Relaxed structures: Cu2ZnSiS4

In Cu2ZnSiS4, every Cu atom was replaced by Li, Ag or Au. Each began in the structure of Cu2ZnSiS4, and the atoms and the lattice relaxed within its symmetry.

Cu2ZnSiS4 (I-4), relaxed in r2SCAN (GPAW):
{"group": "I-4", "cell": {"a": 5.274, "c": 10.356}, "sites": [["Cu", "2a", 0, 0, 0], ["Cu", "2d", 0, 0.5, 0.75], ["S", "8g", 0.2341, 0.261, 0.1306], ["Si", "2c", 0, 0.5, 0.25], ["Zn", "2b", 0, 0, 0.5]]}

Cu2ZnSiS4 (I-4), relaxed in WC (SIESTA):
{"group": "I-4", "cell": {"a": 5.234, "c": 10.334}, "sites": [["Cu", "2a", 0, 0, 0], ["Cu", "2d", 0, 0.5, 0.75], ["S", "8g", 0.2358, 0.2555, 0.1301], ["Si", "2c", 0, 0.5, 0.25], ["Zn", "2b", 0, 0, 0.5]]}

Li2ZnSiS4 (I-4), relaxed in PBEsol (VASP):
{"group": "I-4", "cell": {"a": 5.533, "c": 9.96}, "sites": [["Li", "2a", 0, 0, 0], ["Li", "2d", 0, 0.5, 0.75], ["S", "8g", 0.2208, 0.7308, 0.3703], ["Si", "2c", 0, 0.5, 0.25], ["Zn", "2b", 0, 0, 0.5]]}

Au2ZnSiS4 (I-4), unstable to distortion according to a learned potential, relaxed in r2SCAN (GPAW):
{"group": "I-4", "cell": {"a": 5.619, "c": 10.398}, "sites": [["Au", "2a", 0, 0, 0], ["Au", "2d", 0, 0.5, 0.75], ["S", "8g", 0.2068, 0.7345, 0.3689], ["Si", "2c", 0, 0.5, 0.25], ["Zn", "2b", 0, 0, 0.5]]}

Au2ZnSiS4 (I-4), unstable to distortion according to a learned potential, relaxed in WC (SIESTA):
{"group": "I-4", "cell": {"a": 5.582, "c": 10.314}, "sites": [["Au", "2a", 0, 0, 0], ["Au", "2d", 0, 0.5, 0.75], ["S", "8g", 0.2127, 0.7363, 0.3699], ["Si", "2c", 0, 0.5, 0.25], ["Zn", "2b", 0, 0, 0.5]]}
